Computed properties of BaRhWO6 (P312)

This crystal was modelled from BaRhTeO6 (P312) by replacing Te by W.

Method
Structure relaxed by r2SCAN in the program VASP. Also run on that structure: LDA+SOC (VASP). Relaxed separately: PBEsol (VASP) and the machine-learned potential MACE-MPA-0.

Computing times, on virtual CPUs of a shared Intel Xeon server
Method | k-points | One run
r2SCAN (VASP) | 7×7×6 | not given
r2SCAN (GPAW) | 7×7×6 | 4.9 min on 8 CPUs
PBEsol (VASP) | 7×7×6 | not given
LDA+SOC (VASP) | 7×7×6 | not given
TPSS (VASP) | 7×7×6 | not given
MACE-MPA-0 | n/a | under 1 s on 1 CPU
PBEsol+DMFT (w2dynamics) | 8×8×6 | not given
One run is the wall time to compute the 9-atom cell from scratch, at fixed geometry with those k-points, plus any analysis of its bands, orbitals and charges, which differs between methods. DMFT's k-points and times are for primitive cells, which can have fewer atoms, and one run covers its bands and all the iterations of its loop.

r2SCAN often misses the gap of magnetic compounds like this one. The density of states is a broadened average over interpolated bands, and can be 20% or more from the value at the Fermi level itself. The spins were started parallel, and another order may lie lower.

Properties
Property | r2SCAN | PBEsol | LDA+SOC | MACE-MPA-0
Formation energy (eV/atom) | −2.108 | −1.987 | n/a | n/a
Spin moment per atom (μB) | 0.11 | 0.11 | 0.10 | n/a
Volume per atom (Å³) | 15.21 | 14.94 | n/a | 15.93
Bulk modulus (GPa) | n/a | n/a | n/a | 74
Density of states at E_F (states/eV per atom) | 0.36 | 0.53 | 0.62 | n/a

It has no band gap in r2SCAN, and the states at the Fermi level are mainly Rh d and O p. The hybrid HSE06 in the program VASP has no result, as it failed a test of convergence. Dynamical mean-field theory (PBEsol+DMFT in w2dynamics; U = 4.5 eV and J = 0.67 eV on Rh d; a static U of 8 eV on O p) describes the paramagnet at 600 K. Such results depend on U and J, and some true Mott insulators stay metals. The paramagnet is a bad metal, in which d electrons of Rh scatter too strongly to form quasiparticles, so it has no mass enhancement. It has unscreened d moments of up to 0.8 μB.

Stability
At 0 K, MACE-MPA-0 finds no imaginary vibration in a supercell of 72 atoms.

Structure
The crystal is trigonal (P312). Its primitive cell in POSCAR format:
BaRhWO6
1.0
5.2783 0 0
-2.6392 4.5712 0
0 0 5.6751
O Rh W Ba
6 1 1 1
Direct
0.3928 0.009 0.6914
0.991 0.3837 0.6914
0.6163 0.6072 0.6914
0.991 0.6072 0.3086
0.6163 0.009 0.3086
0.3928 0.3837 0.3086
0.3333 0.6667 0.5
0.6667 0.3333 0.5
0 0 0